Pd3Pt9Al4 (Amm2)

Pd3Pt9Al4 was derived from Pt3Al (P4/mbm) by replacing 25% of the Pt by Pd in an ordered pattern.

PBEsol: plane-wave DFT (VASP), gave the structure
PET-OMat-S: machine-learned potential, relaxed for itself

Computing times, on virtual CPUs of a shared Intel Xeon server
Method | k-points | One run
PBEsol (VASP) | 6×6×4 | 3.9 min on 2 CPUs
r2SCAN (VASP) | 6×6×4 | 3 min on 4 CPUs
PET-OMat-S | n/a | under 1 s on 1 CPU
One run is the wall time to compute the 16-atom cell from scratch, at fixed geometry with those k-points, plus any analysis of its bands, orbitals and charges, which differs between methods.

Optical values are for the mean permittivity over polarisations, from direct transitions, broadened by 0.1 eV or more, and lack excitons, local fields and phonons. They have a k-mesh of their own (8×8×6), which can leave them a few per cent off. Free electrons have Gaussian fillings of 0.2 eV here, and an assumed damping of 0.1 eV. In tests on known metals, the reflectance of orange or red light was typically 5 points off, but up to 30 in coloured ones such as copper and gold. In tests on known crystals, the index and extinction at 193 nm were typically 0.1 off, and at times 0.6. The density of states is a broadened average over interpolated bands, and can be 20% or more from the value at the Fermi level itself.

Property | PBEsol | PET-OMat-S
Formation energy (eV/atom) | −0.707 | −0.694
Volume per atom (Å³) | 14.45 | 15.01
Reflectance at 589 nm (%) | 60.4 | n/a
Refractive index at 589 nm | 3.79 | n/a
Extinction coefficient at 193 nm | 1.71 | n/a
Bulk modulus (GPa) | n/a | 196
Density of states within 0.4 eV of E_F (states/eV per atom) | 0.57 | n/a

It has no band gap in PBEsol, and the states at the Fermi level are mainly Pt d and Pd d.

At 0 K, PET-OMat-S finds no imaginary vibration in a supercell of 64 atoms. Its PBEsol energy of mixing from Pt3Al and Pd3Al in the P4/mbm structure is −6 meV/atom.

{"space_group": "Amm2 (No. 38)", "abc_angstrom": [7.855, 7.684, 7.663], "angles": [90, 90, 90], "sites": [["Al", "4c", 0.2632, 0, 0.5011], ["Al", "4c", 0.2625, 0, 0.9984], ["Pt", "8f", 0.2471, 0.2497, 0.2498], ["Pd", "2a", 0, 0, 0.6943], ["Pt", "2a", 0, 0, 0.3083], ["Pt", "4d", 0, 0.1934, 0.0005], ["Pt", "2b", 0.5, 0, 0.7624], ["Pt", "2b", 0.5, 0, 0.2364], ["Pd", "4e", 0.5, 0.2369, 0.4996]]}